Relaxed structures: CaCo2SiP

Films of CaCo2SiP with (100) faces were cut to different thicknesses. Each has the bulk's composition, and bare surfaces. The in-plane lattice was held at the bulk's, and all atoms relaxed.

The (100) surface of CaCo2SiP (I4mm), 3.8 Å film, relaxed in r2SCAN:
10
Lattice="3.8017 0 0 0 9.7956 0 0 0 14.8941" pbc="T T F"
Si 1.901 8.625 6.176
Co 0 7.502 6.443
Ca 1.901 4.622 6.501
P 1.901 1.334 6.669
Co 0 2.253 7.01
Co 1.901 7.15 7.884
P 0 6.232 8.225
Ca 0 9.52 8.393
Co 1.901 2.604 8.451
Si 0 3.728 8.718

The (100) surface of CaCo2SiP (I4mm), 3.8 Å film, relaxed in PBEsol:
10
Lattice="3.7896 0 0 0 9.6809 0 0 0 14.8941" pbc="T T F"
Si 1.895 8.5 6.233
Ca 1.895 4.657 6.492
Co 0 7.385 6.548
P 1.895 1.282 6.574
Co 0 2.228 6.9
Co 1.895 7.068 7.994
Co 1.895 2.544 8.346
P 0 6.122 8.321
Ca 0 9.498 8.402
Si 0 3.66 8.661

The (100) surface of CaCo2SiP (I4mm), 3.8 Å film, relaxed in r2SCAN+rVV10:
10
Lattice="3.7923 0 0 0 9.7551 0 0 0 14.8941" pbc="T T F"
Si 1.896 8.593 6.183
Ca 1.896 4.611 6.486
Co 0 7.462 6.456
P 1.896 1.321 6.652
Co 0 2.248 6.996
Co 1.896 7.126 7.899
P 0 6.199 8.242
Co 1.896 2.585 8.439
Ca 0 9.489 8.408
Si 0 3.715 8.712

The (100) surface of CaCo2SiP (I4mm), 5.7 Å film, relaxed in r2SCAN:
15
Lattice="3.8017 0 0 0 9.7956 0 0 0 16.7882" pbc="T T F"
Ca 1.901 4.842 6.274
P 1.901 1.458 6.422
Si 1.901 8.338 6.385
Co 0 2.35 6.669
Co 0 7.353 6.733
Ca 0 0.017 8.394
Co 1.901 2.513 8.394
Si 0 3.682 8.394
P 0 6.044 8.394
Co 1.901 7.172 8.394
Co 0 2.35 10.12
Co 0 7.353 10.055
P 1.901 1.458 10.367
Si 1.901 8.338 10.403
Ca 1.901 4.842 10.515

The (100) surface of CaCo2SiP (I4mm), 5.7 Å film, relaxed in PBEsol:
15
Lattice="3.7896 0 0 0 9.6809 0 0 0 16.7882" pbc="T T F"
Ca 1.895 4.835 6.346
Si 1.895 8.375 6.41
P 1.895 1.291 6.458
Co 0 2.263 6.665
Co 0 7.301 6.716
Ca 0 0.002 8.394
Co 1.895 2.421 8.394
Si 0 3.611 8.394
P 0 6.008 8.394
Co 1.895 7.14 8.394
Co 0 2.263 10.123
Co 0 7.301 10.072
P 1.895 1.291 10.33
Ca 1.895 4.835 10.442
Si 1.895 8.375 10.378

The (100) surface of CaCo2SiP (I4mm), 5.7 Å film, relaxed in r2SCAN+rVV10:
15
Lattice="3.7923 0 0 0 9.7551 0 0 0 16.7882" pbc="T T F"
Ca 1.896 4.852 6.313
P 1.896 1.344 6.448
Si 1.896 8.394 6.399
Co 0 2.3 6.67
Co 0 7.349 6.722
Ca 0 0.008 8.394
Co 1.896 2.464 8.394
Si 0 3.647 8.394
P 0 6.047 8.394
Co 1.896 7.185 8.394
Co 0 2.3 10.118
Co 0 7.349 10.066
P 1.896 1.344 10.34
Si 1.896 8.394 10.389
Ca 1.896 4.852 10.475

The (100) surface of CaCo2SiP (I4mm), 7.6 Å film, relaxed in r2SCAN:
20
Lattice="3.8017 0 0 0 9.7956 0 0 0 18.6823" pbc="T T F"
Ca 1.901 4.818 6.198
Si 1.901 7.88 6.211
P 1.901 1.837 6.29
Co 0 2.576 6.696
Co 0 7.129 6.746
Ca 0 0.002 7.895
Co 1.901 2.546 8.416
Co 1.901 7.175 8.44
Si 0 3.725 8.555
P 0 6.086 8.587
P 1.901 1.189 10.096
Si 1.901 8.623 10.127
Co 0 2.277 10.242
Co 0 7.444 10.266
Ca 1.901 4.899 10.787
Co 1.901 2.232 11.936
Co 1.901 7.474 11.986
P 0 6.734 12.392
Si 0 2.982 12.471
Ca 0 9.716 12.484

The (100) surface of CaCo2SiP (I4mm), 7.6 Å film, relaxed in PBEsol:
20
Lattice="3.7896 0 0 0 9.6809 0 0 0 18.6823" pbc="T T F"
Ca 1.895 4.768 6.248
Si 1.895 7.944 6.247
P 1.895 1.693 6.323
Co 0 2.489 6.685
Co 0 7.079 6.712
Ca 0 9.68 7.997
Co 1.895 2.484 8.414
Co 1.895 7.112 8.424
Si 0 3.669 8.527
P 0 6.025 8.544
P 1.895 1.184 10.138
Si 1.895 8.51 10.155
Co 0 2.271 10.258
Co 0 7.324 10.268
Ca 1.895 4.839 10.685
Co 1.895 2.238 11.97
Co 1.895 7.329 11.998
Si 0 3.104 12.435
P 0 6.534 12.359
Ca 0 9.609 12.434

The (100) surface of CaCo2SiP (I4mm), 7.6 Å film, relaxed in r2SCAN+rVV10:
20
Lattice="3.7923 0 0 0 9.7551 0 0 0 18.6823" pbc="T T F"
Ca 1.896 4.798 6.205
Si 1.896 7.887 6.217
P 1.896 1.798 6.297
Co 0 2.551 6.697
Co 0 7.108 6.739
Ca 0 0.001 7.924
Co 1.896 2.528 8.416
Co 1.896 7.153 8.436
Si 0 3.708 8.549
P 0 6.063 8.577
P 1.896 1.185 10.106
Si 1.896 8.586 10.134
Co 0 2.276 10.247
Co 0 7.405 10.266
Ca 1.896 4.878 10.758
Co 1.896 2.23 11.943
Co 1.896 7.428 11.986
P 0 6.676 12.385
Si 0 3.009 12.466
Ca 0 9.675 12.477
